Crystal record: CrMnGe (Ima2)

The starting structure is that of NbFeGe (Ima2), with Nb replaced by Cr, and Fe replaced by Mn.

Method
VASP relaxed the atoms and the lattice in PBE, with PBE PAW potentials (Cr_pv, Mn_pv, Ge_d), a 520 eV cutoff, Gaussian smearing of 0.1 eV and 6×6×6 k-points along the computed cell's own vectors. The spins are collinear and spin–orbit coupling is left out, so no moment has an orbital part. An atom's moment is the part within a sphere round it, so the atoms' moments needn't add up to the cell's. In a test, such moments on V to Ni lay typically 0.2 to 0.4 μB from measured ordered moments. In a test, a search of spin orders like the one below ended with antiparallel spins for three in four known antiferromagnets, and with parallel ones for seven in eight ferromagnets.

Computing times, on virtual CPUs of a shared server
Method | k-points | Work | Runs | Total CPU time
PBE (VASP) | 6×6×6 | 1 cell of 18 atoms, relaxed | 14 | 52 h
A total includes any relaxation, mostly from another method's geometry, and further runs for band edges, spin states, other properties or references, whose cells and meshes can differ.

The PBE formation energy is against the pure elements, each relaxed by the same method, and has no fitted corrections. In a test on known compounds, such values lay typically 0.05 eV per atom from measured enthalpies, and over 0.18 in one case of ten. It doesn't show whether the crystal is stable against other compounds.

Structure
The crystal is orthorhombic, Ima2 (No. 46), with a = 7.129 Å, b = 10.768 Å, c = 6.325 Å. These and the sites are of the conventional cell, and the computed one has 18 atoms.

Element | Site | Position | Spin moment in PBE (μB)
Cr | 4b | 1/4, 0.6814, 0.1998 | 2.30
Cr | 4b | 1/4, 0.2683, 0.2496 | 2.72
Cr | 4b | 1/4, 0.0126, 0.0759 | 2.49
Mn | 8c | 0.5532, 0.1206, 0.3809 | −1.59
Mn | 4a | 0, 0, 0.7395 | −2.24
Ge | 8c | 0.5157, 0.1676, 0.0093 | −0.06
Ge | 4b | 1/4, 0.0516, 0.4839 | 0.02

Results
Net spin moment of the 18-atom cell: PBE gives 4.28 μB
Formation energy: PBE gives 0.019 eV/atom
Volume: PBE gives 13.49 Å³ per atom

In PBE the state given has antiparallel spins that don't cancel, and no gap or one of under 0.1 eV. Its spins started with sizes of 3 μB on Cr and 4 μB on Mn. The crystal was first relaxed from a start with parallel spins, and two other patterns of signs were then tried at that geometry. The lower lay 5 meV per atom of Cr or Mn below the first state, so it was relaxed in its turn and is the one given. The first had antiparallel spins that don't cancel, with a net moment of 14.27 μB for this cell. So small a difference leaves the true order open. The relaxation kept the symmetry of the atoms and their starting spins. Any distortions of under 0.02 Å were then averaged out.